Relaxed structures: BaSrF4

Shear strain was applied to BaSrF4 between [010] and [100]. The strain is the decrease of the right angle between them, in hundredths of a radian. Indices refer to the conventional cell of the ordered crystal (Pmn21). Only the atoms relaxed in the strained cells.

BaSrF4 (Pmn21), relaxed in PBE (ABINIT):
{"group": "Pmn2_1", "cell": {"a": 4.007, "b": 6.606, "c": 7.734}, "sites": [["Ba", "2a", 0, 0.5083, 0.8877], ["F", "2a", 0, 0.2661, 0.1675], ["F", "2a", 0, 0.362, 0.576], ["F", "2a", 0, 0.7607, 0.3494], ["F", "2a", 0, 0.9158, 0.9206], ["Sr", "2a", 0, 0.9901, 0.5987]]}

BaSrF4 (Pmn21), +1.2% shear strain between [010] and [100], relaxed in PBE (ABINIT):
{"group": "P2_1", "cell": {"a": 4.005, "b": 7.73, "c": 6.607, "beta": 90.69}, "sites": [["Ba", "2a", 0.25, 0.3876, 0.4917], ["F", "2a", 0.2477, 0.8492, 0.2389], ["F", "2a", 0.2498, 0.6676, 0.7338], ["F", "2a", 0.2507, 0.0759, 0.6379], ["F", "2a", 0.251, 0.4208, 0.0844], ["Sr", "2a", 0.2494, 0.0989, 0.0097]]}

BaSrF4 (Pmn21), +2.4% shear strain between [010] and [100], relaxed in PBE (ABINIT):
{"group": "P2_1", "cell": {"a": 4.005, "b": 7.73, "c": 6.608, "beta": 91.38}, "sites": [["Ba", "2a", 0.2501, 0.3876, 0.4918], ["F", "2a", 0.2454, 0.8491, 0.2387], ["F", "2a", 0.2497, 0.6675, 0.7337], ["F", "2a", 0.2513, 0.0759, 0.6379], ["F", "2a", 0.2519, 0.4208, 0.0844], ["Sr", "2a", 0.2487, 0.099, 0.0096]]}

BaSrF4 (Pmn21), +3.6% shear strain between [010] and [100], relaxed in PBE (ABINIT):
{"group": "P2_1", "cell": {"a": 4.006, "b": 7.73, "c": 6.608, "beta": 92.06}, "sites": [["Ba", "2a", 0.2502, 0.3876, 0.4918], ["F", "2a", 0.2431, 0.8489, 0.2384], ["F", "2a", 0.2496, 0.6675, 0.7337], ["F", "2a", 0.2519, 0.076, 0.6378], ["F", "2a", 0.253, 0.4209, 0.0847], ["Sr", "2a", 0.248, 0.0992, 0.0094]]}
